Orthorhombic AgAlTe2 from first principles

AgAlTe2 was derived from AgAlS2 (Pna21; itself a constructed crystal) by replacing S by Te.

Structure relaxed by HSE06 in our DFT code. Relaxed separately: r2SCAN (our DFT code) and the machine-learned potential MACE-MPA-0.

Computing times, on virtual CPUs of a shared AMD EPYC server
Method | k-points | One run
HSE06 (our DFT code) | 4×3×4 | 2.3 min on 6 CPUs
r2SCAN (our DFT code) | 4×3×4 | 2.2 min on 2 CPUs
r2SCAN+rVV10 (VASP) | 4×3×4 | not given
TM (VASP) | 4×3×4 | not given
DD-RSH-CAM (VASP) | 2×2×2 | not given
MACE-MPA-0 | n/a | under 1 s on 1 CPU
One run is the wall time to compute the 16-atom cell from scratch, at fixed geometry with those k-points, plus any analysis of its bands, orbitals and charges, which differs between methods. One run of DD-RSH-CAM (VASP) leaves out the run for its permittivity.

Spin-orbit coupling is left out of the properties listed below, though the crystal holds Te.

The crystal is orthorhombic (Pna21). Its primitive cell in POSCAR format:
AgAlTe2
1.0
0 7.5607 0
0 0 8.9636
7.29 0 0
Al Te Ag
4 8 4
Direct
0.0728 0.6264 0.0075
0.9272 0.3736 0.5075
0.4272 0.1264 0.5075
0.5728 0.8736 0.0075
0.0643 0.6168 0.6457
0.9357 0.3832 0.1457
0.4357 0.1168 0.1457
0.5643 0.8832 0.6457
0.0955 0.1335 0.6181
0.9045 0.8665 0.1181
0.4045 0.6335 0.1181
0.5955 0.3665 0.6181
0.0922 0.1232 0.0019
0.9078 0.8768 0.5019
0.4078 0.6232 0.5019
0.5922 0.3768 0.0019

At 0 K, PBEsol in our DFT code finds no imaginary vibration at the zone centre.

Method | Band gap (eV) | Formation energy (eV/atom) | Volume per atom (Å³) | Bulk modulus (GPa)
HSE06 | 2.19 | −0.496 | 30.88 | n/a
r2SCAN | 1.81 | −0.437 | 30.78 | n/a
MACE-MPA-0 | n/a | −0.392 | 31.72 | 40

In HSE06 the gap is direct. PBEsol in our DFT code disagrees on the band gap, giving 1.21 eV. Local-orbital WC in the program PySCF disagrees on the band gap, giving 1.22 eV.

A sample of this composition has been made, with a cell that fits I-42d (quoted by Yuan et al., 2023).